Ga5Ge (Cmmm)

The starting structure is a calculated one from the Alexandria database (agm001192493).

How was it computed?
r2SCAN: meta-GGA DFT (our DFT code), gave the structure
PBEsol: plane-wave DFT (our DFT code), relaxed for itself
SevenNet-0: machine-learned potential, relaxed for itself
LDA: plane-wave DFT (GPAW), relaxed for itself

Computing times, on virtual CPUs of a shared AMD EPYC server
Method | k-points | One run
r2SCAN (our DFT code) | 9×9×10 | 68 s on 1 CPU
r2SCAN (GPAW) | 9×9×10 | not given
PBEsol (our DFT code) | 9×9×10 | 40 s on 1 CPU
LDA (GPAW) | 9×9×10 | not given
r2SCAN (our DFT code, second run) | 9×9×10 | 2.7 min on 4 CPUs
HSE06 (our DFT code) | 9×9×10 | 2 min on 12 CPUs
SevenNet-0 | n/a | under 1 s on 1 CPU
One run is the wall time to compute the 6-atom cell from scratch, at fixed geometry with those k-points, plus any analysis of its bands, orbitals and charges, which differs between methods.

The density of states is a broadened average over interpolated bands, and can be 20% or more from the value at the Fermi level itself.

Where are the atoms?
data_Ga5Ge
_symmetry_space_group_name_H-M 'Cmmm'
_symmetry_Int_Tables_number 65
_cell_length_a 4.788
_cell_length_b 11.751
_cell_length_c 3.872
_cell_angle_alpha 90
_cell_angle_beta 90
_cell_angle_gamma 90
loop_
_atom_site_label
_atom_site_fract_x
_atom_site_fract_y
_atom_site_fract_z
Ga1 0 0 0
Ga2 0 0.3325 0
Ga3 0 0.1661 0.5
Ge1 0 0.5 0.5

What does the calculation predict?
Property | r2SCAN | PBEsol | SevenNet-0 | LDA
Formation energy (eV/atom) | 0.200 | 0.056 | 0.063 | 0.062
Volume per atom (Å³) | 18.15 | 17.90 | 19.25 | 17.43
Bulk modulus (GPa) | n/a | 62 | 48 | n/a
Density of states at E_F (states/eV per atom) | 0.34 | 0.36 | n/a | 0.36
Highest phonon at Γ (cm⁻¹) | n/a | 164 | 108 | n/a

It has no band gap in r2SCAN, and the states at the Fermi level are mainly Ga p and Ga s. It has none in HSE06 either.

What is known of its stability?
At 0 K, PBEsol finds a vibration that is very soft or unstable. In r2SCAN it is unstable against its elements.